Li4Ni3WO8 (R-3m)

The starting structure is Materials Project mp-756537.

Method
VASP relaxed the atoms and the lattice in PBE+U, with PBE PAW potentials (Li_sv, O, Ni_pv, W_sv), a 520 eV cutoff, Gaussian smearing of 0.05 eV, U = 6.2 eV on Ni d, U = 6.2 eV on W d and 5×5×5 k-points along the computed cell's own vectors. r2SCAN was run once at that geometry, with no U, from the same starting spins. The spins are collinear and spin–orbit coupling is left out, so no moment has an orbital part. An atom's moment is the part within a sphere round it, so the atoms' moments needn't add up to the cell's. In a test, such moments on V to Ni lay typically 0.2 to 0.4 μB from measured ordered moments. In a test, a search of spin orders like the one below ended with antiparallel spins for three in four known antiferromagnets, and with parallel ones for seven in eight ferromagnets.

Computing times, on virtual CPUs of a shared server
Method | k-points | Work | Runs | Total CPU time
PBE+U (VASP) | 5×5×5 | 1 cell of 16 atoms, relaxed | 3 | 35 min
r2SCAN (VASP) | 5×5×5 | 1 cell of 16 atoms, fixed geometry | 1 | 20 min
A total includes any relaxation, mostly from another method's geometry, and further runs for band edges, spin states, other properties or references, whose cells and meshes can differ.

The PBE+U formation energy is against the pure elements, each relaxed by the same method but with no U on Ni or W. It includes the fitted corrections of Wang et al. (2021) that the Materials Project uses: −0.687 eV for each O, −2.541 eV for each Ni and −4.438 eV for each W. In a test on known compounds, such values lay typically 0.05 eV per atom from measured enthalpies, and over 0.18 in one case of ten. It doesn't show whether the crystal is stable against other compounds.

Structure
The crystal is trigonal (R-3m). Its 16-atom cell in fractional coordinates:
a, b, c = 5.954, 5.954, 5.954 Å; α, β, γ = 60.59°, 60.59°, 60.59°
Li 0.5 0.5 0.5
Li 0 0 0.5
Li 0.5 0 0
Li 0 0.5 0
O 0.7396 0.7396 0.7396
O 0.2323 0.2323 0.7711
O 0.7711 0.2323 0.2323
O 0.2604 0.2604 0.2604
O 0.2323 0.7711 0.2323
O 0.7677 0.7677 0.2289
O 0.2289 0.7677 0.7677
O 0.7677 0.2289 0.7677
Ni 0.5 0.5 0
Ni 0 0.5 0.5
Ni 0.5 0 0.5
W 0 0 0

Spin moments in μB, in the same order of atoms:
PBE+U: 0.00 0.00 0.00 0.00 0.08 0.05 0.05 0.08 0.05 0.05 0.05 0.05 1.76 1.76 1.76 0.10
r2SCAN: 0.00 0.00 0.00 0.00 0.14 0.09 0.09 0.14 0.09 0.09 0.09 0.09 1.63 1.63 1.63 0.13

Results
Property | Method and value
Net spin moment of the 16-atom cell | PBE+U gives 6.00 μB, r2SCAN gives 6.00 μB
Formation energy | PBE+U gives −1.891 eV/atom
Volume | PBE+U gives 9.45 Å³ per atom

In PBE+U the state given has parallel spins, and a gap at the computed k-points. Its spins started with sizes of 3 μB on Ni and 0.6 μB on W. The crystal was first relaxed from a start with parallel spins, and one other pattern of signs was then tried at that geometry. The first state is the one given. The other had antiparallel spins that don't cancel, with a net moment of 2.00 μB for this cell, and lay 4 meV per atom of Ni above it. So small a difference leaves the true order open. The relaxation kept the symmetry of the atoms and their starting spins. Any distortions of under 0.02 Å were then averaged out.